Crystal record: Fe3Pt (Pmmn)

Fe3Pt was built from Co3Pt (Pmmn) by replacing Co by Fe. Relaxed with PBEsol (Quantum ESPRESSO) in place of PBEsol (VASP), this cell has proportions that differ by 6%, so its geometry is uncertain.

VASP relaxed the cell in PBEsol, with PBE PAW potentials (Fe, Pt), a 450 eV cutoff, Gaussian smearing of 0.1 eV. That geometry also served for r2SCAN (GPAW). A copy was also relaxed with the machine-learned potential PET-OMat-S.

Computing times, on virtual CPUs of a shared Intel Xeon server
Method | k-points | One run
PBEsol (VASP) | 9×7×9 | not given
r2SCAN (GPAW) | 9×7×9 | 8.5 min on 8 CPUs
PET-OMat-S | n/a | under 1 s on 1 CPU
PBEsol+DMFT (w2dynamics) | 8×8×8 | not given
One run is the wall time to compute the 8-atom cell from scratch, at fixed geometry with those k-points, plus any analysis of its bands, orbitals and charges, which differs between methods. DMFT's k-points and times are for primitive cells, which can have fewer atoms, and one run covers its bands and all the iterations of its loop.

The density of states is a broadened average over interpolated bands, and can be 20% or more from the value at the Fermi level itself. The spins were started parallel, and another order may lie lower.

Formation energy (eV/atom): PET-OMat-S gives −0.049
Spin moment per atom (μB): r2SCAN gives 2.20
Volume per atom (Å³): PET-OMat-S gives 11.55
Bulk modulus (GPa): PET-OMat-S gives 105
Density of states within 0.4 eV of E_F (states/eV per atom): r2SCAN gives 0.82

The force field EAM has no result, as it relaxes the crystal to another structure. Dynamical mean-field theory (PBEsol+DMFT in w2dynamics; U = 6.6 eV and J = 0.82 eV on Fe d) describes the paramagnet at 600 K. Such results depend on U and J. The paramagnet is a metal whose quasiparticles are damped, so its mass enhancement is rough. It has a mass enhancement of 2.6 and unscreened d moments of up to 1.3 μB.

A sample of this composition has been made, with a cell that fits Fm-3m (quoted by Okafor et al., 2024).

At 0 K, PET-OMat-S finds no imaginary vibration in a supercell of 64 atoms.

The crystal is orthorhombic (Pmmn). Its primitive cell in JSON:
{"lattice_angstrom": [[4.1212, 0.0, 0.0], [0.0, 5.0447, 0.0], [0.0, 0.0, 4.5318]], "species": ["Fe", "Fe", "Fe", "Fe", "Fe", "Fe", "Pt", "Pt"], "fractional": [[0.5, 0.5, 0.173], [0.0, 0.0, 0.827], [0.5, 0.7502, 0.6519], [0.0, 0.7498, 0.3481], [0.5, 0.2498, 0.6519], [0.0, 0.2502, 0.3481], [0.5, 0.0, 0.1523], [0.0, 0.5, 0.8477]]}